RbAgGaF5 (Pmmm)

This crystal was derived from RbKAlF5 (Pmmm) by replacing Al by Ga, then replacing K by Ag.

How was it computed?
The geometry is from r2SCAN (our DFT code, 500 eV cutoff) under symmetry constraints. Single-point runs followed with the hybrid HSE06 (VASP). Values from PBEsol (our DFT code) and the machine-learned potential PET-MAD-S 1.6 follow a separate relaxation.

Computing times, on virtual CPUs of a shared AMD EPYC server
Method | k-points | One run
r2SCAN (our DFT code) | 7×4×4 | 32 s on 1 CPU
PBEsol (our DFT code) | 7×4×4 | 20 s on 1 CPU
r2SCAN+D4 (our DFT code) | 7×4×4 | 20 s on 1 CPU
LMBJ (VASP) | 7×4×4 | not given
HSE06 (VASP) | 4×3×2 | not given
DD-RSH-CAM (VASP) | 4×3×2 | not given
HSE06+BSE (VASP) | 6×4×4 | not given
PET-MAD-S 1.6 | n/a | under 1 s on 1 CPU
One run is the wall time to compute the 8-atom cell from scratch, at fixed geometry with those k-points, plus any analysis of its bands, orbitals and charges, which differs between methods. One run of DD-RSH-CAM (VASP) leaves out the run for its permittivity. The time of a method with +BSE in its name includes its semilocal bands and screening, but not the run whose gap it borrows.

A machine-learned potential finds that this structure, once disturbed, distorts and gains at least 32 meV per atom.

Where are the atoms?
The crystal is orthorhombic, Pmmm (No. 47), with a = 3.828 Å, b = 5.531 Å, c = 6.238 Å. Its sites are F 1c (0, 0, 1/2), 4v (1/2, 0.240, 0.290); Ga 1d (1/2, 0, 1/2); Ag 1g (0, 1/2, 1/2); Rb 1a (0, 0, 0). Ga has 6 F at 1.87 to 1.91 Å.

What does the calculation predict?
Property | r2SCAN | HSE06 | PBEsol | PET-MAD-S 1.6
Band gap (eV) | 3.61 | 5.13 | 2.91 | n/a
Formation energy (eV/atom) | −2.512 | n/a | −2.240 | −2.527
Volume per atom (Å³) | 16.51 | n/a | 16.49 | 16.49
Harmonic-mean electron mass (m_e) | 0.612 | n/a | 0.589 | n/a
Mean electronic permittivity | 2.18 | n/a | 2.34 | n/a
Highest TO phonon at Γ (cm⁻¹) | 562 | n/a | 545 | 571

In r2SCAN the gap is indirect; the valence edge is mainly Ag d and F p. The hybrid DD-RSH-CAM in the program VASP disagrees on the band gap, giving 9.32 eV. LMBJ in the program VASP disagrees on the harmonic-mean electron mass, giving 0.826 m_e. Excitons were added by the Bethe-Salpeter equation (HSE06+BSE, in VASP), on PBEsol bands moved rigidly to the gap of HSE06. In tests, such excitons' binding energies lay up to 35% above those of published calculations. The ions are held still. In a polar crystal their screening weakens the real binding, at times severalfold if it is well under 1 eV. In HSE06+BSE, the lowest direct exciton's binding energy is 2.68 eV. The binding energy counts from the smallest direct gap, and that exciton is dark or weak.

What is known of its stability?
At 0 K, r2SCAN finds no imaginary vibration at the zone centre, though PBEsol finds it unstable, with imaginary vibration at the zone centre (down to 52i cm⁻¹).